Relaxed structures: Sc2TiPd3

In Sc2TiPd3, every Pd atom was replaced by Cu, Zn or Rh. Each began in the structure of Sc2TiPd3, and the atoms and the lattice relaxed within its symmetry.

Sc2TiPd3 (Cmmm), relaxed in r2SCAN:
{"group": "Cmmm", "cell": {"a": 4.542, "b": 14.317, "c": 3.195}, "sites": [["Pd", "2c", 0, 0.5, 0.5], ["Pd", "4j", 0, 0.1445, 0.5], ["Sc", "4i", 0, 0.3301, 0], ["Ti", "2a", 0, 0, 0]]}

Sc2TiPd3 (Cmmm), relaxed in PBEsol:
{"group": "Cmmm", "cell": {"a": 4.543, "b": 14.041, "c": 3.167}, "sites": [["Pd", "2c", 0, 0.5, 0.5], ["Pd", "4j", 0, 0.1485, 0.5], ["Sc", "4i", 0, 0.3308, 0], ["Ti", "2a", 0, 0, 0]]}

Sc2TiPd3 (Cmmm), relaxed in HSE03:
{"group": "Cmmm", "cell": {"a": 4.54, "b": 14.215, "c": 3.239}, "sites": [["Pd", "2c", 0, 0.5, 0.5], ["Pd", "4j", 0, 0.145, 0.5], ["Sc", "4i", 0, 0.3317, 0], ["Ti", "2a", 0, 0, 0]]}

Sc2TiPd3 (Cmmm), relaxed in HSE06:
{"group": "Cmmm", "cell": {"a": 4.529, "b": 14.244, "c": 3.236}, "sites": [["Pd", "2c", 0, 0.5, 0.5], ["Pd", "4j", 0, 0.1443, 0.5], ["Sc", "4i", 0, 0.3316, 0], ["Ti", "2a", 0, 0, 0]]}

Sc2TiCu3 (Cmmm), spin-polarized, relaxed in PBEsol:
{"group": "Cmmm", "cell": {"a": 4.47, "b": 13.436, "c": 3.131}, "sites": [["Cu", "2c", 0, 0.5, 0.5], ["Cu", "4j", 0, 0.1533, 0.5], ["Sc", "4i", 0, 0.3323, 0], ["Ti", "2a", 0, 0, 0]]}

Sc2TiCu3 (Cmmm), spin-polarized, relaxed in HSE03 (doubtful):
{"group": "Cmmm", "cell": {"a": 4.484, "b": 13.611, "c": 3.271}, "sites": [["Cu", "2c", 0, 0.5, 0.5], ["Cu", "4j", 0, 0.1691, 0.5], ["Sc", "4i", 0, 0.338, 0], ["Ti", "2a", 0, 0, 0]]}

Sc2TiCu3 (Cmmm), spin-polarized, relaxed in HSE06 (doubtful):
{"group": "Cmmm", "cell": {"a": 4.48, "b": 13.624, "c": 3.268}, "sites": [["Cu", "2c", 0, 0.5, 0.5], ["Cu", "4j", 0, 0.1698, 0.5], ["Sc", "4i", 0, 0.3381, 0], ["Ti", "2a", 0, 0, 0]]}

Sc2TiZn3 (Cmmm), spin-polarized, relaxed in PBEsol:
{"group": "Cmmm", "cell": {"a": 4.567, "b": 13.798, "c": 3.216}, "sites": [["Sc", "4i", 0, 0.3315, 0], ["Ti", "2a", 0, 0, 0], ["Zn", "2c", 0, 0.5, 0.5], ["Zn", "4j", 0, 0.157, 0.5]]}

Sc2TiZn3 (Cmmm), spin-polarized, relaxed in HSE03:
{"group": "Cmmm", "cell": {"a": 4.64, "b": 13.902, "c": 3.32}, "sites": [["Sc", "4i", 0, 0.3353, 0], ["Ti", "2a", 0, 0, 0], ["Zn", "2c", 0, 0.5, 0.5], ["Zn", "4j", 0, 0.1646, 0.5]]}

Sc2TiZn3 (Cmmm), spin-polarized, relaxed in HSE06:
{"group": "Cmmm", "cell": {"a": 4.639, "b": 13.902, "c": 3.312}, "sites": [["Sc", "4i", 0, 0.3354, 0], ["Ti", "2a", 0, 0, 0], ["Zn", "2c", 0, 0.5, 0.5], ["Zn", "4j", 0, 0.1649, 0.5]]}

Sc2TiRh3 (Cmmm), relaxed in PBEsol:
{"group": "Cmmm", "cell": {"a": 4.487, "b": 13.439, "c": 3.105}, "sites": [["Rh", "2c", 0, 0.5, 0.5], ["Rh", "4j", 0, 0.1586, 0.5], ["Sc", "4i", 0, 0.3334, 0], ["Ti", "2a", 0, 0, 0]]}

Sc2TiRh3 (Cmmm), relaxed in HSE03:
{"group": "Cmmm", "cell": {"a": 4.523, "b": 13.567, "c": 3.119}, "sites": [["Rh", "2c", 0, 0.5, 0.5], ["Rh", "4j", 0, 0.1563, 0.5], ["Sc", "4i", 0, 0.3333, 0], ["Ti", "2a", 0, 0, 0]]}

Sc2TiRh3 (Cmmm), relaxed in HSE06:
{"group": "Cmmm", "cell": {"a": 4.515, "b": 13.569, "c": 3.118}, "sites": [["Rh", "2c", 0, 0.5, 0.5], ["Rh", "4j", 0, 0.1562, 0.5], ["Sc", "4i", 0, 0.3333, 0], ["Ti", "2a", 0, 0, 0]]}

Sc2TiCu3 (Cmmm), held on the lattice of Sc2TiPd3, spin-polarized, relaxed in r2SCAN:
{"group": "Cmmm", "cell": {"a": 4.542, "b": 14.317, "c": 3.195}, "sites": [["Cu", "2c", 0, 0.5, 0.5], ["Cu", "4j", 0, 0.1511, 0.5], ["Sc", "4i", 0, 0.3339, 0], ["Ti", "2a", 0, 0, 0]]}

Sc2TiCu3 (Cmmm), held on the lattice of Sc2TiPd3, spin-polarized, relaxed in PBEsol:
{"group": "Cmmm", "cell": {"a": 4.543, "b": 14.041, "c": 3.167}, "sites": [["Cu", "2c", 0, 0.5, 0.5], ["Cu", "4j", 0, 0.1495, 0.5], ["Sc", "4i", 0, 0.3329, 0], ["Ti", "2a", 0, 0, 0]]}

Sc2TiCu3 (Cmmm), held on the lattice of Sc2TiPd3, spin-polarized, relaxed in HSE03 (doubtful):
{"group": "Cmmm", "cell": {"a": 4.541, "b": 14.222, "c": 3.237}, "sites": [["Cu", "2c", 0, 0.5, 0.5], ["Cu", "4j", 0, 0.1728, 0.5], ["Sc", "4i", 0, 0.3388, 0], ["Ti", "2a", 0, 0, 0]]}

Sc2TiCu3 (Cmmm), held on the lattice of Sc2TiPd3, spin-polarized, relaxed in HSE06 (doubtful):
{"group": "Cmmm", "cell": {"a": 4.53, "b": 14.249, "c": 3.234}, "sites": [["Cu", "2c", 0, 0.5, 0.5], ["Cu", "4j", 0, 0.1742, 0.5], ["Sc", "4i", 0, 0.339, 0], ["Ti", "2a", 0, 0, 0]]}
